Relaxed structures: In3Al2AsSb4

Biaxial strain was applied to In3Al2AsSb4 in the (10-10) plane. Positive strain is tensile. Indices refer to the conventional cell of the ordered crystal (R3m). The atoms and the rest of the lattice relaxed, so that the only stress is the imposed one.

In3Al2AsSb4 (R3m), relaxed in PBEsol (our DFT code):
{"group": "R3m", "cell": {"a": 4.449, "c": 54.374}, "sites": [["Al", "3a", 0, 0, 0.1988], ["Al", "3a", 0, 0, 0.5967], ["As", "3a", 0, 0, 0.1536], ["In", "3a", 0, 0, 0.4013], ["In", "3a", 0, 0, 0.8057], ["In", "3a", 0, 0, 0.9972], ["Sb", "3a", 0, 0, 0.3498], ["Sb", "3a", 0, 0, 0.5476], ["Sb", "3a", 0, 0, 0.7538], ["Sb", "3a", 0, 0, 0.9454]]}

In3Al2AsSb4 (R3m), relaxed in vdW-DF2 (VASP):
{"group": "R3m", "cell": {"a": 4.636, "c": 56.797}, "sites": [["Al", "3a", 0, 0, 0.4037], ["Al", "3a", 0, 0, 0.8009], ["As", "3a", 0, 0, 0.8455], ["In", "3a", 0, 0, 0.0033], ["In", "3a", 0, 0, 0.194], ["In", "3a", 0, 0, 0.5987], ["Sb", "3a", 0, 0, 0.0552], ["Sb", "3a", 0, 0, 0.2461], ["Sb", "3a", 0, 0, 0.4523], ["Sb", "3a", 0, 0, 0.6505]]}

In3Al2AsSb4 (R3m), -2% biaxial strain in the (10-10) plane, relaxed in PBEsol (our DFT code):
{"group": "Cm", "cell": {"a": 7.831, "b": 4.36, "c": 17.984, "beta": 99.02}, "sites": [["Al", "2a", 0.0974, 0.5, 0.7907], ["Al", "2a", 0.1998, 0, 0.597], ["As", "2a", 0.1518, 0, 0.46], ["In", "2a", 0.3074, 0.5, 0.4182], ["In", "2a", 0.4052, 0, 0.2048], ["In", "2a", 0.4991, 0.5, 0.992], ["Sb", "2a", 0.0455, 0.5, 0.6421], ["Sb", "2a", 0.2535, 0.5, 0.2612], ["Sb", "2a", 0.3475, 0, 0.0488], ["Sb", "2a", 0.4428, 0.5, 0.8353]]}

In3Al2AsSb4 (R3m), -2% biaxial strain in the (10-10) plane, relaxed in r2SCAN (our DFT code):
{"group": "Cm", "cell": {"a": 7.85, "b": 4.377, "c": 18.072, "beta": 98.98}, "sites": [["Al", "2a", 0.0975, 0.5, 0.7907], ["Al", "2a", 0.1997, 0, 0.5969], ["As", "2a", 0.1519, 0, 0.4607], ["In", "2a", 0.3068, 0.5, 0.4175], ["In", "2a", 0.4043, 0, 0.2046], ["In", "2a", 0.4994, 0.5, 0.9921], ["Sb", "2a", 0.0458, 0.5, 0.6424], ["Sb", "2a", 0.2531, 0.5, 0.2609], ["Sb", "2a", 0.3482, 0, 0.0487], ["Sb", "2a", 0.4433, 0.5, 0.8354]]}

In3Al2AsSb4 (R3m), -1% biaxial strain in the (10-10) plane, relaxed in PBEsol (our DFT code):
{"group": "Cm", "cell": {"a": 7.768, "b": 4.404, "c": 18.144, "beta": 98.54}, "sites": [["Al", "2a", 0.0971, 0.5, 0.7905], ["Al", "2a", 0.1993, 0, 0.5967], ["As", "2a", 0.1527, 0, 0.4605], ["In", "2a", 0.3064, 0.5, 0.4175], ["In", "2a", 0.4032, 0, 0.2044], ["In", "2a", 0.4983, 0.5, 0.9918], ["Sb", "2a", 0.0466, 0.5, 0.6425], ["Sb", "2a", 0.2535, 0.5, 0.2612], ["Sb", "2a", 0.3485, 0, 0.049], ["Sb", "2a", 0.4442, 0.5, 0.8358]]}

In3Al2AsSb4 (R3m), -1% biaxial strain in the (10-10) plane, relaxed in r2SCAN (our DFT code):
{"group": "Cm", "cell": {"a": 7.793, "b": 4.422, "c": 18.234, "beta": 98.51}, "sites": [["Al", "2a", 0.0971, 0.5, 0.7904], ["Al", "2a", 0.1992, 0, 0.5967], ["As", "2a", 0.1529, 0, 0.4611], ["In", "2a", 0.3062, 0.5, 0.4171], ["In", "2a", 0.4028, 0, 0.2043], ["In", "2a", 0.4983, 0.5, 0.9919], ["Sb", "2a", 0.0468, 0.5, 0.6427], ["Sb", "2a", 0.2534, 0.5, 0.2611], ["Sb", "2a", 0.3489, 0, 0.0489], ["Sb", "2a", 0.4444, 0.5, 0.8358]]}

In3Al2AsSb4 (R3m), +1% biaxial strain in the (10-10) plane, relaxed in PBEsol (our DFT code):
{"group": "Cm", "cell": {"a": 7.644, "b": 4.493, "c": 18.468, "beta": 97.59}, "sites": [["Al", "2a", 0.0961, 0.5, 0.7899], ["Al", "2a", 0.1981, 0, 0.5961], ["As", "2a", 0.1544, 0, 0.4612], ["In", "2a", 0.305, 0.5, 0.4168], ["In", "2a", 0.4, 0, 0.2037], ["In", "2a", 0.496, 0.5, 0.9914], ["Sb", "2a", 0.0484, 0.5, 0.6432], ["Sb", "2a", 0.2547, 0.5, 0.2616], ["Sb", "2a", 0.3509, 0, 0.0495], ["Sb", "2a", 0.4463, 0.5, 0.8366]]}

In3Al2AsSb4 (R3m), +1% biaxial strain in the (10-10) plane, relaxed in r2SCAN (our DFT code):
{"group": "Cm", "cell": {"a": 7.682, "b": 4.511, "c": 18.561, "beta": 97.63}, "sites": [["Al", "2a", 0.3017, 0.5, 0.4038], ["Al", "2a", 0.4038, 0, 0.2101], ["As", "2a", 0.3454, 0.5, 0.5382], ["In", "2a", 0.0038, 0, 0.0085], ["In", "2a", 0.0998, 0.5, 0.7963], ["In", "2a", 0.195, 0, 0.5835], ["Sb", "2a", 0.0538, 0, 0.1635], ["Sb", "2a", 0.1494, 0.5, 0.9506], ["Sb", "2a", 0.2456, 0, 0.7386], ["Sb", "2a", 0.4516, 0, 0.3567]]}

In3Al2AsSb4 (R3m), +2% biaxial strain in the (10-10) plane, relaxed in PBEsol (our DFT code):
{"group": "Cm", "cell": {"a": 7.588, "b": 4.538, "c": 18.63, "beta": 97.13}, "sites": [["Al", "2a", 0.3025, 0.5, 0.4042], ["Al", "2a", 0.4046, 0, 0.2104], ["As", "2a", 0.3448, 0.5, 0.5385], ["In", "2a", 0.0051, 0, 0.0089], ["In", "2a", 0.1009, 0.5, 0.7965], ["In", "2a", 0.1956, 0, 0.5833], ["Sb", "2a", 0.053, 0, 0.1632], ["Sb", "2a", 0.1483, 0.5, 0.9503], ["Sb", "2a", 0.2444, 0, 0.7382], ["Sb", "2a", 0.4509, 0, 0.3566]]}

In3Al2AsSb4 (R3m), +2% biaxial strain in the (10-10) plane, relaxed in vdW-DF2 (VASP):
{"group": "Cm", "cell": {"a": 7.928, "b": 4.729, "c": 19.465, "beta": 97.23}, "sites": [["Al", "2a", 0.3014, 0.5, 0.4031], ["Al", "2a", 0.4045, 0, 0.2116], ["As", "2a", 0.3435, 0.5, 0.5356], ["In", "2a", 0.0059, 0, 0.0102], ["In", "2a", 0.101, 0.5, 0.7964], ["In", "2a", 0.1943, 0, 0.5822], ["Sb", "2a", 0.0542, 0, 0.1654], ["Sb", "2a", 0.1492, 0.5, 0.9512], ["Sb", "2a", 0.2448, 0, 0.7379], ["Sb", "2a", 0.451, 0, 0.3564]]}

In3Al2AsSb4 (R3m), +2% biaxial strain in the (10-10) plane, relaxed in r2SCAN (our DFT code):
{"group": "Cm", "cell": {"a": 7.63, "b": 4.556, "c": 18.727, "beta": 97.21}, "sites": [["Al", "2a", 0.0955, 0.5, 0.7895], ["Al", "2a", 0.1977, 0, 0.5959], ["As", "2a", 0.1552, 0, 0.4621], ["In", "2a", 0.3044, 0.5, 0.4165], ["In", "2a", 0.3993, 0, 0.2035], ["In", "2a", 0.4953, 0.5, 0.9912], ["Sb", "2a", 0.049, 0.5, 0.6435], ["Sb", "2a", 0.2553, 0.5, 0.2617], ["Sb", "2a", 0.3515, 0, 0.0496], ["Sb", "2a", 0.4467, 0.5, 0.8366]]}

In3Al2AsSb4 (R3m), +2% biaxial strain in the (10-10) plane, other dimensions held, relaxed in PBEsol (our DFT code):
{"group": "Cm", "cell": {"a": 7.706, "b": 4.538, "c": 18.665, "beta": 97.91}, "sites": [["Al", "2a", 0.302, 0.5, 0.404], ["Al", "2a", 0.4038, 0, 0.2102], ["As", "2a", 0.3459, 0.5, 0.5386], ["In", "2a", 0.0041, 0, 0.0085], ["In", "2a", 0.1004, 0.5, 0.7962], ["In", "2a", 0.1957, 0, 0.5833], ["Sb", "2a", 0.0532, 0, 0.1633], ["Sb", "2a", 0.1485, 0.5, 0.9505], ["Sb", "2a", 0.2451, 0, 0.7386], ["Sb", "2a", 0.4513, 0, 0.3568]]}

In3Al2AsSb4 (R3m), +2% biaxial strain in the (10-10) plane, other dimensions held, relaxed in r2SCAN (our DFT code):
{"group": "Cm", "cell": {"a": 7.737, "b": 4.556, "c": 18.758, "beta": 97.9}, "sites": [["Al", "2a", 0.302, 0.5, 0.404], ["Al", "2a", 0.4038, 0, 0.2103], ["As", "2a", 0.3458, 0.5, 0.538], ["In", "2a", 0.0038, 0, 0.0084], ["In", "2a", 0.1001, 0.5, 0.7962], ["In", "2a", 0.1959, 0, 0.5835], ["Sb", "2a", 0.0533, 0, 0.1635], ["Sb", "2a", 0.1487, 0.5, 0.9507], ["Sb", "2a", 0.2452, 0, 0.7387], ["Sb", "2a", 0.4514, 0, 0.3567]]}
